Relaxed structures: In5GaSb6

One point defect at a time was put into In5GaSb6: In vacancy (site 1 of 3); Ga-on-In antisite (site 3 of 3); Sb vacancy (next to 1 Ga and 3 In). The perfect cell has 24 atoms. Its lattice was held, and the atoms relaxed.

In5GaSb6 (P2), relaxed in r2SCAN (VASP):
{"group": "P2", "cell": {"a": 6.487, "b": 6.49, "c": 10.251, "beta": 108.44}, "sites": [["Ga", "1c", 0.5, 0.0003, 0], ["In", "1a", 0, 0.5002, 0], ["In", "2e", 0.1662, 0.9999, 0.3318], ["In", "2e", 0.336, 0.4999, 0.6725], ["Sb", "1b", 0, 0.7455, 0.5], ["Sb", "1d", 0.5, 0.2547, 0.5], ["Sb", "2e", 0.1797, 0.2386, 0.841], ["Sb", "2e", 0.3392, 0.7612, 0.159]]}

In5GaSb6 (P2), relaxed in PBEsol (VASP):
{"group": "P2", "cell": {"a": 6.454, "b": 6.458, "c": 10.197, "beta": 108.45}, "sites": [["Ga", "1c", 0.5, 0, 0], ["In", "1a", 0, 0.5001, 0], ["In", "2e", 0.1662, 0.9999, 0.3321], ["In", "2e", 0.3361, 0.4999, 0.6728], ["Sb", "1b", 0, 0.7452, 0.5], ["Sb", "1d", 0.5, 0.2551, 0.5], ["Sb", "2e", 0.1795, 0.2386, 0.841], ["Sb", "2e", 0.3388, 0.7613, 0.159]]}

In5GaSb6 (P2), relaxed in optPBE-vdW (VASP):
{"group": "P2", "cell": {"a": 6.594, "b": 6.598, "c": 10.416, "beta": 108.45}, "sites": [["Ga", "1c", 0.5, 0, 0], ["In", "1a", 0, 0.4998, 0], ["In", "2e", 0.1658, 0, 0.3321], ["In", "2e", 0.3366, 0.5, 0.6726], ["Sb", "1b", 0, 0.745, 0.5], ["Sb", "1d", 0.5, 0.2547, 0.5], ["Sb", "2e", 0.1796, 0.239, 0.8408], ["Sb", "2e", 0.3385, 0.7612, 0.1591]]}

In5GaSb6 (P2), relaxed in vdW-DF (SIESTA):
{"group": "P2", "cell": {"a": 6.715, "b": 6.716, "c": 10.609, "beta": 108.45}, "sites": [["Ga", "1c", 0.5, 0, 0], ["In", "1a", 0, 0.5001, 0], ["In", "2e", 0.1661, 0, 0.332], ["In", "2e", 0.3359, 0.5, 0.672], ["Sb", "1b", 0, 0.7457, 0.5], ["Sb", "1d", 0.5, 0.2544, 0.5], ["Sb", "2e", 0.1787, 0.2396, 0.8403], ["Sb", "2e", 0.3385, 0.7602, 0.1597]]}

A neutral In vacancy (site 1 of 3) in In5GaSb6 (P2), 24-atom cell, relaxed in r2SCAN (VASP):
23
Lattice="6.4866 0 6.4901 -6.4866 0 6.4901 3.2433 -9.7247 0" pbc="T T T"
Sb 1.799 -5.072 1.424
In 3.285 -9.638 3.165
In 0.008 -6.418 3.243
In 3.182 -3.267 3.158
Sb 4.872 -4.855 4.816
Sb 1.549 -8.175 4.911
Sb 1.681 -1.542 4.878
Sb -1.748 -5.032 5.052
Ga -0.051 -9.665 6.53
Ga 6.525 -9.72 6.471
In 3.245 -6.494 6.486
In 6.543 -3.288 6.547
In -0.041 -3.223 6.462
Sb -1.715 -7.991 7.833
Sb 4.937 -8.183 8.066
Sb 4.812 -1.584 8.068
Sb -1.698 -1.507 8.067
Sb 1.613 -4.853 8.162
In -0.01 -6.625 9.728
In 3.213 -9.664 9.817
In 3.302 -3.26 9.832
Sb 1.684 -1.551 11.444
Sb 1.662 -8.042 11.601

A neutral In vacancy (site 1 of 3) in In5GaSb6 (P2), 24-atom cell, relaxed in PBEsol (VASP):
23
Lattice="6.4538 0 6.4581 -6.4538 0 6.4581 3.2269 -9.6734 0" pbc="T T T"
Sb 1.847 -5.125 1.352
In 3.282 -9.563 3.125
In 3.153 -3.276 3.115
In 0.009 -6.343 3.224
Sb 4.857 -4.826 4.787
Sb 1.669 -1.535 4.838
Sb 1.535 -8.127 4.872
Sb -1.796 -5.082 5.094
In -0.062 -3.21 6.41
Ga 3.281 0.001 6.428
Ga -0.066 -9.585 6.508
In 3.231 -6.464 6.459
In 6.532 -3.288 6.531
Sb -1.761 -7.871 7.738
Sb 4.921 -8.143 8.037
Sb 4.796 -1.592 8.036
Sb -1.698 -1.482 8.029
Sb 1.593 -4.824 8.125
In -0.009 -6.624 9.686
In 3.181 -9.598 9.791
In 3.3 -3.264 9.809
Sb 1.678 -1.54 11.39
Sb 1.704 -7.932 11.611

A neutral In vacancy (site 1 of 3) in In5GaSb6 (P2), 24-atom cell, relaxed in optPBE-vdW (VASP):
23
Lattice="6.5943 0 6.5981 -6.5943 0 6.5981 3.2971 -9.8809 0" pbc="T T T"
Sb 1.868 -5.205 1.405
In 3.354 -9.771 3.205
In 3.224 -3.343 3.198
In 0.007 -6.479 3.295
Sb 4.965 -4.929 4.897
Sb 1.567 -8.301 4.981
Sb 1.706 -1.569 4.951
Sb -1.827 -5.167 5.177
In -0.063 -3.281 6.545
Ga 6.648 -9.877 6.568
Ga -0.059 -9.802 6.65
In 3.301 -6.602 6.601
In 6.672 -3.347 6.67
Sb -1.783 -8.069 7.922
Sb 5.026 -8.318 8.213
Sb 4.902 -1.617 8.208
Sb -1.732 -1.527 8.205
Sb 1.623 -4.928 8.298
In -0.013 -6.765 9.895
In 3.252 -9.814 9.997
In 3.37 -3.327 10.002
Sb 1.719 -1.576 11.63
Sb 1.731 -8.121 11.841

A neutral In vacancy (site 1 of 3) in In5GaSb6 (P2), 24-atom cell, relaxed in vdW-DF (SIESTA):
23
Lattice="6.7154 0 6.7163 -6.7154 0 6.7163 3.3577 -10.0632 0" pbc="T T T"
Sb 1.885 -5.271 1.46
In 3.4 -9.965 3.276
In 3.295 -3.396 3.268
In 0.006 -6.616 3.356
Sb 5.057 -5.019 4.99
Sb 1.734 -1.601 5.04
Sb 1.597 -8.453 5.075
Sb -1.841 -5.231 5.246
Ga 6.765 -10.058 6.688
In 3.362 -6.721 6.711
In -0.055 -3.339 6.673
Ga -0.064 -9.993 6.764
In 6.792 -3.404 6.783
Sb -1.802 -8.246 8.105
Sb 5.111 -8.465 8.355
Sb 1.661 -5.02 8.441
Sb -1.761 -1.563 8.352
Sb 4.993 -1.647 8.353
In -0.009 -6.868 10.071
In 3.319 -10.002 10.162
In 3.426 -3.382 10.172
Sb 1.744 -1.61 11.83
Sb 1.75 -8.294 12.021

A neutral Ga-on-In antisite (site 3 of 3) in In5GaSb6 (P2), 24-atom cell, relaxed in r2SCAN (VASP):
24
Lattice="6.4866 0 6.4901 -6.4866 0 6.4901 3.2433 -9.7247 0" pbc="T T T"
Sb 1.622 -4.862 1.65
In 0.031 -6.565 3.247
In 3.213 -3.159 3.247
Ga 0 0 3.244
Sb 1.63 -8.254 4.874
Sb -1.609 -4.905 4.853
Sb 4.852 -4.82 4.853
Sb 1.613 -1.471 4.874
Ga 6.483 -9.72 6.488
In -3.241 -6.532 6.521
In 3.242 -6.517 6.461
In 0.001 -3.208 6.461
In 6.485 -3.193 6.521
Ga -3.24 -0.005 6.488
Sb 4.925 -8.174 8.039
Sb -1.682 -1.551 8.039
Sb -1.618 -8.249 8.113
Sb 1.622 -4.862 8.114
Sb 4.861 -1.476 8.113
In -0.03 -6.522 9.734
In 3.273 -3.203 9.734
In 0 0 9.734
Sb 1.553 -8.168 11.423
Sb 1.69 -1.556 11.423

A neutral Ga-on-In antisite (site 3 of 3) in In5GaSb6 (P2), 24-atom cell, relaxed in PBEsol (VASP):
24
Lattice="6.4538 0 6.4581 -6.4538 0 6.4581 3.2269 -9.6734 0" pbc="T T T"
Sb 1.613 -4.837 1.647
In 0.028 -6.534 3.232
In 3.199 -3.139 3.232
Ga 0 0 3.231
Sb -1.602 -4.878 4.828
Sb 4.829 -4.795 4.828
Sb 1.62 -8.212 4.852
Sb 1.607 -1.461 4.852
In 3.223 -6.481 6.425
In 0.004 -3.193 6.425
Ga 6.453 -9.668 6.459
In -3.226 -6.493 6.49
In 6.453 -3.18 6.49
Ga -3.226 -0.005 6.459
Sb 4.896 -8.129 7.998
Sb -1.669 -1.544 7.998
Sb -1.613 -8.205 8.074
Sb 1.613 -4.837 8.074
Sb 4.84 -1.468 8.074
In -0.031 -6.489 9.683
In 3.257 -3.185 9.683
In 0 0 9.688
Sb 1.546 -8.123 11.366
Sb 1.681 -1.551 11.366

A neutral Ga-on-In antisite (site 3 of 3) in In5GaSb6 (P2), 24-atom cell, relaxed in optPBE-vdW (VASP):
24
Lattice="6.5943 0 6.5981 -6.5943 0 6.5981 3.2971 -9.8809 0" pbc="T T T"
Sb 1.649 -4.94 1.676
In 0.032 -6.67 3.301
In 3.265 -3.211 3.301
Ga 0 0 3.302
Sb -1.636 -4.983 4.932
Sb 4.933 -4.898 4.932
Sb 1.656 -8.383 4.957
Sb 1.641 -1.498 4.957
Ga 6.591 -9.874 6.598
In -3.295 -6.635 6.627
In 3.297 -6.619 6.568
In 0.001 -3.262 6.568
In 6.592 -3.245 6.627
Ga -3.294 -0.007 6.598
Sb -1.647 -8.379 8.249
Sb 5.004 -8.301 8.175
Sb -1.707 -1.58 8.175
Sb 4.944 -1.502 8.249
Sb 1.649 -4.94 8.25
In -0.03 -6.627 9.895
In 3.327 -3.254 9.895
In 0 0 9.896
Sb 1.58 -8.297 11.611
Sb 1.717 -1.584 11.611

A neutral Ga-on-In antisite (site 3 of 3) in In5GaSb6 (P2), 24-atom cell, relaxed in vdW-DF (SIESTA):
24
Lattice="6.7154 0 6.7163 -6.7154 0 6.7163 3.3577 -10.0632 0" pbc="T T T"
Sb 1.679 -5.032 1.707
In 0.03 -6.788 3.361
In 3.328 -3.276 3.361
Ga 0 0 3.359
Sb 1.686 -8.529 5.045
Sb -1.666 -5.071 5.022
Sb 5.024 -4.993 5.022
Sb 1.672 -1.535 5.045
Ga 6.711 -10.052 6.716
In -3.356 -6.753 6.745
In 3.356 -6.739 6.687
In 0.001 -3.324 6.687
In 6.714 -3.31 6.745
Ga -3.353 -0.012 6.716
Sb 5.092 -8.449 8.328
Sb -1.734 -1.614 8.328
Sb -1.676 -8.525 8.395
Sb 1.679 -5.032 8.397
Sb 5.034 -1.539 8.395
In -0.03 -6.747 10.071
In 3.387 -3.316 10.071
In 0 0 10.076
Sb 1.613 -8.444 11.816
Sb 1.744 -1.619 11.816

A neutral Sb vacancy (next to 1 Ga and 3 In) in In5GaSb6 (P2), 24-atom cell, relaxed in r2SCAN (VASP):
23
Lattice="6.4866 0 6.4901 -6.4866 0 6.4901 3.2433 -9.7247 0" pbc="T T T"
Sb 1.551 -4.866 1.597
In 2.837 -2.872 3.204
In 0.102 -6.625 3.282
In 0.422 -0.711 3.64
Sb 4.624 -4.679 4.705
Sb -1.608 -4.937 4.839
Sb 1.753 -8.377 4.866
In 0.011 -2.938 6.159
In 3.205 -6.468 6.409
In 6.406 -3.255 6.383
Ga 0.047 -9.65 6.511
In -3.194 -6.567 6.595
Ga 6.891 -9.373 6.871
Sb 1.498 -4.762 7.943
Sb -1.713 -1.554 8.019
Sb 4.879 -8.144 8.058
Sb -1.628 -8.371 8.193
Sb 4.905 -1.611 8.159
In -0.17 -6.399 9.623
In 3.17 -3.294 9.696
In -0.011 -0.069 9.752
Sb 1.541 -8.068 11.352
Sb 1.722 -1.559 11.454

A neutral Sb vacancy (next to 1 Ga and 3 In) in In5GaSb6 (P2), 24-atom cell, relaxed in PBEsol (VASP):
23
Lattice="6.4538 0 6.4581 -6.4538 0 6.4581 3.2269 -9.6734 0" pbc="T T T"
Sb 1.54 -4.841 1.591
In 2.792 -2.845 3.204
In 0.098 -6.602 3.262
In 0.43 -0.713 3.634
Sb 4.587 -4.643 4.672
Sb 1.753 -8.345 4.834
Sb -1.586 -4.906 4.82
In 0.04 -2.898 6.095
In 6.369 -3.24 6.348
In 3.184 -6.431 6.371
Ga 0.056 -9.603 6.487
In -3.172 -6.533 6.564
Ga 6.869 -9.309 6.854
Sb 1.478 -4.728 7.886
Sb 4.839 -8.102 8.019
Sb -1.701 -1.57 7.983
Sb 4.891 -1.605 8.133
Sb -1.627 -8.341 8.161
In -0.178 -6.358 9.569
In 3.153 -3.286 9.645
In -0.017 -0.077 9.711
Sb 1.532 -8.012 11.289
Sb 1.721 -1.554 11.403
